Relaxed structures: MgZn4S5

Films of MgZn4S5 with (11-20) faces were cut to different thicknesses. Each has the bulk's composition, and bare surfaces. Indices refer to the conventional cell of the ordered crystal (R3m). On the cubic axes of the simpler crystal in which Mg and Zn aren't told apart, (11-20) is of the type {110}. The in-plane lattice was held at the bulk's, and all atoms relaxed.

The (11-20) surface of MgZn4S5 (R3m), 3.8 Å film, relaxed in LDA (VASP):
20
Lattice="15.6777 0 0 -0.9143 6.4936 0 0 0 14.893" pbc="T T F"
S 14.65 0.724 6.169
S 5.315 0.086 6.427
S 8.156 2.425 6.432
S 11.01 4.734 6.444
S 1.428 4.286 6.519
Zn 12.692 0.243 7.07
Zn 6.118 2.024 7.19
Zn 8.966 4.359 7.198
Zn 2.366 6.243 7.188
Mg -0.574 5.72 7.417
Mg -0.116 2.473 7.476
Zn 9.423 1.112 7.695
Zn 2.823 2.997 7.705
Zn 5.661 5.271 7.703
Zn 12.235 3.49 7.823
S 1.885 1.039 8.374
S 11.467 1.487 8.449
S 4.858 3.333 8.466
S 7.699 5.672 8.461
S 14.193 3.97 8.724

The (11-20) surface of MgZn4S5 (R3m), 5.7 Å film, relaxed in LDA (VASP):
30
Lattice="15.6777 0 0 -0.9143 6.4936 0 0 0 16.786" pbc="T T F"
S 14.638 0.933 6.29
S 8.284 2.29 6.406
S 1.918 3.65 6.395
S 11.006 4.862 6.401
S 4.65 6.225 6.402
Mg -0.381 3.161 6.659
Zn 12.552 0.454 6.88
Zn 6.168 1.814 6.911
Zn 8.896 4.371 6.904
Zn 2.542 5.723 6.9
Mg 15.533 0.124 8.393
S 2.274 0.481 8.393
Zn 9.096 1.419 8.393
S 11.398 1.704 8.393
Zn 2.674 2.774 8.393
S 4.991 3.064 8.393
Zn 11.808 4 8.393
S 14.103 4.273 8.393
Zn 5.437 5.343 8.393
S 7.738 5.632 8.393
Zn 12.552 0.454 9.906
Zn 6.168 1.814 9.875
Zn 8.896 4.371 9.882
Zn 2.542 5.723 9.886
Mg -0.381 3.161 10.127
S 8.284 2.29 10.38
S 1.918 3.65 10.391
S 11.006 4.862 10.385
S 4.65 6.225 10.384
S 14.638 0.933 10.496

The (11-20) surface of MgZn4S5 (R3m), 7.6 Å film, relaxed in LDA (VASP):
40
Lattice="15.6777 0 0 -0.9143 6.4936 0 0 0 18.6791" pbc="T T F"
S 14.621 0.924 6.198
S 8.275 2.299 6.388
S 1.936 3.66 6.367
S 11.006 4.857 6.4
S 4.653 6.227 6.39
Mg -0.338 3.103 6.724
Zn 12.58 0.431 6.931
Zn 6.196 1.781 7.004
Zn 8.925 4.339 7.002
Zn 2.575 5.703 6.991
Mg 15.584 0.061 8.209
Zn 9.144 1.366 8.274
Zn 2.739 2.724 8.276
Zn 11.863 3.942 8.303
Zn 5.493 5.292 8.289
S 2.299 0.453 8.442
S 11.429 1.666 8.426
S 14.148 4.23 8.434
S 5.028 3.032 8.456
S 7.775 5.599 8.463
S 14.605 0.983 10.245
S 8.232 2.352 10.216
S 1.842 3.7 10.237
S 4.57 6.279 10.223
S 10.972 4.913 10.253
Zn 12.32 0.695 10.376
Zn 5.95 2.046 10.39
Zn 8.687 4.613 10.405
Zn 2.281 5.971 10.403
Mg 15.126 3.308 10.47
Zn 9.382 1.092 11.677
Zn 3.032 2.456 11.688
Zn 12.123 3.678 11.749
Zn 5.738 5.028 11.675
Mg -0.795 6.349 11.955
S 2.393 0.413 12.312
S 11.463 1.61 12.279
S 5.11 2.98 12.289
S 7.818 5.545 12.291
S 14.164 4.171 12.481
